Relaxed structures: Co5Al

Hydrostatic pressure was applied to Co5Al. The atoms and the lattice relaxed at each pressure.

Co5Al (P-62m), spin-polarized, relaxed in SOGGA11 (VASP):
{"group": "P-62m", "cell": {"a": 4.42, "c": 4.151}, "sites": [["Al", "1a", 0, 0, 0], ["Co", "2c", "1/3", "2/3", 0], ["Co", "3g", 0, 0.3367, 0.5]]}

Co5Al (P-62m), at 2 GPa, spin-polarized, relaxed in PBEsol (VASP):
{"group": "P-62m", "cell": {"a": 4.281, "c": 4.009}, "sites": [["Al", "1a", 0, 0, 0], ["Co", "2c", "1/3", "2/3", 0], ["Co", "3g", 0, 0.3399, 0.5]]}

Co5Al (P-62m), at 2 GPa, spin-polarized, relaxed in r2SCAN (VASP) (doubtful):
{"group": "P-62m", "cell": {"a": 4.309, "c": 4.092}, "sites": [["Al", "1a", 0, 0, 0], ["Co", "2c", "1/3", "2/3", 0], ["Co", "3g", 0, 0.3336, 0.5]]}

Co5Al (P-62m), at 4 GPa, spin-polarized, relaxed in PBEsol (VASP):
{"group": "P-62m", "cell": {"a": 4.268, "c": 3.997}, "sites": [["Al", "1a", 0, 0, 0], ["Co", "2c", "1/3", "2/3", 0], ["Co", "3g", 0, 0.3398, 0.5]]}

Co5Al (P-62m), at 4 GPa, spin-polarized, relaxed in r2SCAN (VASP) (doubtful):
{"group": "P-62m", "cell": {"a": 4.296, "c": 4.078}, "sites": [["Al", "1a", 0, 0, 0], ["Co", "2c", "1/3", "2/3", 0], ["Co", "3g", 0, 0.3336, 0.5]]}

Co5Al (P-62m), at 8 GPa, spin-polarized, relaxed in PBEsol (VASP):
{"group": "P-62m", "cell": {"a": 4.245, "c": 3.975}, "sites": [["Al", "1a", 0, 0, 0], ["Co", "2c", "1/3", "2/3", 0], ["Co", "3g", 0, 0.3397, 0.5]]}

Co5Al (P-62m), at 8 GPa, spin-polarized, relaxed in SOGGA11 (VASP):
{"group": "P-62m", "cell": {"a": 4.354, "c": 4.084}, "sites": [["Al", "1a", 0, 0, 0], ["Co", "2c", "1/3", "2/3", 0], ["Co", "3g", 0, 0.3371, 0.5]]}

Co5Al (P-62m), at 8 GPa, spin-polarized, relaxed in LDA (GPAW):
{"group": "P-62m", "cell": {"a": 4.211, "c": 3.944}, "sites": [["Al", "1a", 0, 0, 0], ["Co", "2c", "1/3", "2/3", 0], ["Co", "3g", 0, 0.3402, 0.5]]}

Co5Al (P-62m), at 8 GPa, spin-polarized, relaxed in r2SCAN (VASP) (doubtful):
{"group": "P-62m", "cell": {"a": 4.273, "c": 4.053}, "sites": [["Al", "1a", 0, 0, 0], ["Co", "2c", "1/3", "2/3", 0], ["Co", "3g", 0, 0.3336, 0.5]]}
